Relaxed structures: TiV2Mo

In TiV2Mo, every Mo atom was replaced by Cr or Mn. Each began in the structure of TiV2Mo, and the atoms and the lattice relaxed within its symmetry.

TiV2Mo (Fm-3m), relaxed in PBEsol (our DFT code):
{"group": "Fm-3m", "cell": {"a": 6.106}, "sites": [["Mo", "4b", 0, 0, 0.5], ["Ti", "4a", 0, 0, 0], ["V", "8c", 0.25, 0.25, 0.25]]}

TiV2Mo (Fm-3m), relaxed in LDA (VASP):
{"group": "Fm-3m", "cell": {"a": 6.05}, "sites": [["Mo", "4b", 0, 0, 0.5], ["Ti", "4a", 0, 0, 0], ["V", "8c", 0.25, 0.25, 0.25]]}

TiV2Mo (Fm-3m), relaxed in LAK (VASP):
{"group": "Fm-3m", "cell": {"a": 6.263}, "sites": [["Mo", "4b", 0, 0, 0.5], ["Ti", "4a", 0, 0, 0], ["V", "8c", 0.25, 0.25, 0.25]]}

TiV2Mo (Fm-3m), relaxed in MS0 (VASP):
{"group": "Fm-3m", "cell": {"a": 6.16}, "sites": [["Mo", "4b", 0, 0, 0.5], ["Ti", "4a", 0, 0, 0], ["V", "8c", 0.25, 0.25, 0.25]]}

TiV2Mo (Fm-3m), relaxed in HISS (our DFT code):
{"group": "Fm-3m", "cell": {"a": 6.125}, "sites": [["Mo", "4b", 0, 0, 0.5], ["Ti", "4a", 0, 0, 0], ["V", "8c", 0.25, 0.25, 0.25]]}

TiV2Mo (Fm-3m), relaxed in HSE06 (our DFT code):
{"group": "Fm-3m", "cell": {"a": 6.136}, "sites": [["Mo", "4b", 0, 0, 0.5], ["Ti", "4a", 0, 0, 0], ["V", "8c", 0.25, 0.25, 0.25]]}

TiV2Cr (Fm-3m), relaxed in PBEsol (our DFT code):
{"group": "Fm-3m", "cell": {"a": 5.943}, "sites": [["Cr", "4b", 0, 0, 0.5], ["Ti", "4a", 0, 0, 0], ["V", "8c", 0.25, 0.25, 0.25]]}

TiV2Cr (Fm-3m), relaxed in LAK (VASP):
{"group": "Fm-3m", "cell": {"a": 6.082}, "sites": [["Cr", "4b", 0, 0, 0.5], ["Ti", "4a", 0, 0, 0], ["V", "8c", 0.25, 0.25, 0.25]]}

TiV2Cr (Fm-3m), relaxed in MS0 (VASP):
{"group": "Fm-3m", "cell": {"a": 5.989}, "sites": [["Cr", "4b", 0, 0, 0.5], ["Ti", "4a", 0, 0, 0], ["V", "8c", 0.25, 0.25, 0.25]]}

TiV2Cr (Fm-3m), relaxed in HISS (our DFT code):
{"group": "Fm-3m", "cell": {"a": 5.947}, "sites": [["Cr", "4b", 0, 0, 0.5], ["Ti", "4a", 0, 0, 0], ["V", "8c", 0.25, 0.25, 0.25]]}

TiV2Cr (Fm-3m), relaxed in HSE06 (our DFT code):
{"group": "Fm-3m", "cell": {"a": 5.964}, "sites": [["Cr", "4b", 0, 0, 0.5], ["Ti", "4a", 0, 0, 0], ["V", "8c", 0.25, 0.25, 0.25]]}

TiV2Mn (Fm-3m), relaxed in PBEsol (our DFT code):
{"group": "Fm-3m", "cell": {"a": 5.882}, "sites": [["Mn", "4b", 0, 0, 0.5], ["Ti", "4a", 0, 0, 0], ["V", "8c", 0.25, 0.25, 0.25]]}

TiV2Mn (Fm-3m), relaxed in LDA (VASP):
{"group": "Fm-3m", "cell": {"a": 5.824}, "sites": [["Mn", "4b", 0, 0, 0.5], ["Ti", "4a", 0, 0, 0], ["V", "8c", 0.25, 0.25, 0.25]]}

TiV2Mn (Fm-3m), relaxed in LAK (VASP) (doubtful: a missing or small moment may come from starting with too little spin, or none):
{"group": "Fm-3m", "cell": {"a": 6.024}, "sites": [["Mn", "4b", 0, 0, 0.5], ["Ti", "4a", 0, 0, 0], ["V", "8c", 0.25, 0.25, 0.25]]}

TiV2Mn (Fm-3m), relaxed in MS0 (VASP) (doubtful: a missing or small moment may come from starting with too little spin, or none):
{"group": "Fm-3m", "cell": {"a": 5.928}, "sites": [["Mn", "4b", 0, 0, 0.5], ["Ti", "4a", 0, 0, 0], ["V", "8c", 0.25, 0.25, 0.25]]}

TiV2Mn (Fm-3m), relaxed in HISS (our DFT code):
{"group": "Fm-3m", "cell": {"a": 5.88}, "sites": [["Mn", "4b", 0, 0, 0.5], ["Ti", "4a", 0, 0, 0], ["V", "8c", 0.25, 0.25, 0.25]]}

TiV2Mn (Fm-3m), relaxed in HSE06 (our DFT code):
{"group": "Fm-3m", "cell": {"a": 5.897}, "sites": [["Mn", "4b", 0, 0, 0.5], ["Ti", "4a", 0, 0, 0], ["V", "8c", 0.25, 0.25, 0.25]]}

TiV2Mn (Fm-3m), held on the lattice of TiV2Mo, spin-polarized, relaxed in r2SCAN (our DFT code) (doubtful):
{"group": "Fm-3m", "cell": {"a": 6.16}, "sites": [["Mn", "4b", 0, 0, 0.5], ["Ti", "4a", 0, 0, 0], ["V", "8c", 0.25, 0.25, 0.25]]}

TiV2Mn (Fm-3m), held on the lattice of TiV2Mo, spin-polarized, relaxed in PBEsol (our DFT code):
{"group": "Fm-3m", "cell": {"a": 6.106}, "sites": [["Mn", "4b", 0, 0, 0.5], ["Ti", "4a", 0, 0, 0], ["V", "8c", 0.25, 0.25, 0.25]]}

TiV2Mn (Fm-3m), held on the lattice of TiV2Mo, spin-polarized, relaxed in LAK (VASP) (doubtful):
{"group": "Fm-3m", "cell": {"a": 6.263}, "sites": [["Mn", "4b", 0, 0, 0.5], ["Ti", "4a", 0, 0, 0], ["V", "8c", 0.25, 0.25, 0.25]]}

TiV2Mn (Fm-3m), held on the lattice of TiV2Mo, spin-polarized, relaxed in MS0 (VASP) (doubtful):
{"group": "Fm-3m", "cell": {"a": 6.16}, "sites": [["Mn", "4b", 0, 0, 0.5], ["Ti", "4a", 0, 0, 0], ["V", "8c", 0.25, 0.25, 0.25]]}
